V3Fe2CoSn3 (P-62c)

The starting structure is that of HfCoSn (P-62c), with the Co on one of its sites replaced by Fe, and Hf replaced by V.

Method
VASP relaxed the atoms and the lattice in PBE, with PBE PAW potentials (V_pv, Fe_pv, Co, Sn_d), a 520 eV cutoff, Gaussian smearing of 0.1 eV and 5×5×4 k-points along the computed cell's own vectors. The spins are collinear and spin–orbit coupling is left out, so no moment has an orbital part. An atom's moment is the part within a sphere round it, so the atoms' moments needn't add up to the cell's. In a test, such moments on V to Ni lay typically 0.2 to 0.4 μB from measured ordered moments.

Computing times, on virtual CPUs of a shared Intel Xeon server
Method | k-points | Work | Runs | Total CPU time
PBE (VASP) | 5×5×4 | 1 cell of 18 atoms, relaxed | 6 | 6.6 h
A total includes any relaxation, mostly from another method's geometry, and further runs for band edges, spin states, other properties or references, whose cells and meshes can differ.

The PBE formation energy is against the pure elements, each relaxed by the same method, and has no fitted corrections. In a test on known compounds, such values lay typically 0.05 eV per atom from measured enthalpies, and over 0.18 in one case of ten.

Structure
The crystal is hexagonal, P-62c (No. 190), with a = 7.050 Å, c = 6.533 Å. These and the sites are of the conventional cell, and the computed one has 18 atoms.

Element | Site | Position | Spin moment in PBE (μB)
V | 6h | 0.0038, 0.3843, 1/4 | 1.08
Fe | 4f | 2/3, 1/3, 0.0686 | −1.69
Co | 2b | 0, 0, 1/4 | 0.11
Sn | 6g | 0, 0.7190, 0 | −0.03

Results
Net spin moment of the 18-atom cell: PBE gives 0.46 μB
Formation energy: PBE gives 0.077 eV/atom
Volume: PBE gives 15.62 Å³ per atom

In PBE the state given has antiparallel spins that don't cancel, and no gap or one of under 0.1 eV. Its spins started with sizes of 2.5 μB on V, 3 μB on Fe and 2.5 μB on Co. The crystal was first relaxed from a start with parallel spins, and two other patterns of signs were then tried at that geometry. Both ended with much the same moments as the first. An order that wasn't tried may lie lower. The relaxation kept the symmetry of the atoms and their starting spins. Any distortions of under 0.02 Å were then averaged out.

As the formation energy is positive, the crystal is unstable against its elements in this method.